Relaxed structures: SnPtS4

Biaxial strain was applied to SnPtS4 in the (100) plane. Positive strain is tensile. Indices refer to the conventional cell of the ordered crystal (P2/m). On the hexagonal axes of the simpler crystal in which Sn and Pt aren't told apart, (100) is of the type {0001}. The atoms and the rest of the lattice relaxed, so that the only stress is the imposed one.

SnPtS4 (P2/m), -2% biaxial strain in the (100) plane, relaxed in PBE+D3(BJ) (VASP):
{"group": "P2/m", "cell": {"a": 5.456, "b": 3.556, "c": 6.126, "beta": 90.85}, "sites": [["Pt", "1a", 0, 0, 0], ["S", "2m", 0.2635, 0, 0.3164], ["S", "2n", 0.2407, 0.5, 0.8554], ["Sn", "1f", 0, 0.5, 0.5]]}

SnPtS4 (P2/m), -1% biaxial strain in the (100) plane, relaxed in PBE+D3(BJ) (VASP):
{"group": "P2/m", "cell": {"a": 5.379, "b": 3.592, "c": 6.188, "beta": 90.84}, "sites": [["Pt", "1a", 0, 0, 0], ["S", "2m", 0.2644, 0, 0.3157], ["S", "2n", 0.241, 0.5, 0.8557], ["Sn", "1f", 0, 0.5, 0.5]]}

SnPtS4 (P2/m), +1% biaxial strain in the (100) plane, relaxed in PBE+D3(BJ) (VASP):
{"group": "P2/m", "cell": {"a": 5.219, "b": 3.665, "c": 6.313, "beta": 90.72}, "sites": [["Pt", "1a", 0, 0, 0], ["S", "2m", 0.2665, 0, 0.3141], ["S", "2n", 0.2421, 0.5, 0.8559], ["Sn", "1f", 0, 0.5, 0.5]]}

SnPtS4 (P2/m), +2% biaxial strain in the (100) plane, relaxed in PBE+D3(BJ) (VASP):
{"group": "P2/m", "cell": {"a": 5.136, "b": 3.701, "c": 6.376, "beta": 90.67}, "sites": [["Pt", "1a", 0, 0, 0], ["S", "2m", 0.2678, 0, 0.3134], ["S", "2n", 0.243, 0.5, 0.8561], ["Sn", "1f", 0, 0.5, 0.5]]}

SnPtS4 (P2/m), +2% biaxial strain in the (100) plane, other dimensions held, relaxed in PBE+D3(BJ) (VASP):
{"group": "P2/m", "cell": {"a": 5.3, "b": 3.701, "c": 6.376, "beta": 90.79}, "sites": [["Pt", "1a", 0, 0, 0], ["S", "2m", 0.2601, 0, 0.3136], ["S", "2n", 0.2367, 0.5, 0.857], ["Sn", "1f", 0, 0.5, 0.5]]}
